Trigonal Sc2InGaO6 from first principles

This crystal was derived from Sc2InGaO6 (R3; itself made from In2O3 by substitution) by rearranging the Ga and In atoms into a pattern of space group R-3.

PBEsol: plane-wave DFT (VASP), gave the structure
MACE-MPA-0: machine-learned potential, relaxed for itself

Computing times, on virtual CPUs of a shared server
Method | k-points | One run
PBEsol (VASP) | 5×5×5 | 3 min on 4 CPUs
revTPSS (VASP) | 5×5×5 | 4.1 min on 8 CPUs
MACE-MPA-0 | n/a | under 1 s on 1 CPU
One run is the wall time to compute the 20-atom cell from scratch, at fixed geometry with those k-points, plus any analysis of its bands, orbitals and charges, which differs between methods.

data_Sc2InGaO6
_symmetry_space_group_name_H-M 'R-3'
_symmetry_Int_Tables_number 148
_cell_length_a 5.298
_cell_length_b 5.298
_cell_length_c 28.134
_cell_angle_alpha 90
_cell_angle_beta 90
_cell_angle_gamma 120
loop_
_atom_site_label
_atom_site_fract_x
_atom_site_fract_y
_atom_site_fract_z
O1 0.3652 0.0143 0.2076
O2 0.0356 0.3836 0.0429
Sc1 0 0 0.3226
Sc2 0 0 0.1795
Ga1 0 0 0.4283
In1 0 0 0.0721

Sc has 6 O at 2.05 to 2.23 Å; In has 6 O at 2.11 to 2.23 Å; Ga has 6 O at 1.96 to 2.13 Å.

Property | PBEsol | MACE-MPA-0
Band gap (eV) | 3.63 | n/a
Formation energy (eV/atom) | −2.684 | −2.728
Volume per atom (Å³) | 11.40 | 11.82
Bulk modulus (GPa) | n/a | 169
Harmonic-mean electron mass (m_e) | 0.476 | n/a

In PBEsol the gap is indirect; the valence edge is mainly O p.

At 0 K, MACE-MPA-0 finds no imaginary vibration in a supercell of 80 atoms. In PBEsol another ordering, of space group R3, lies 9 meV/atom lower.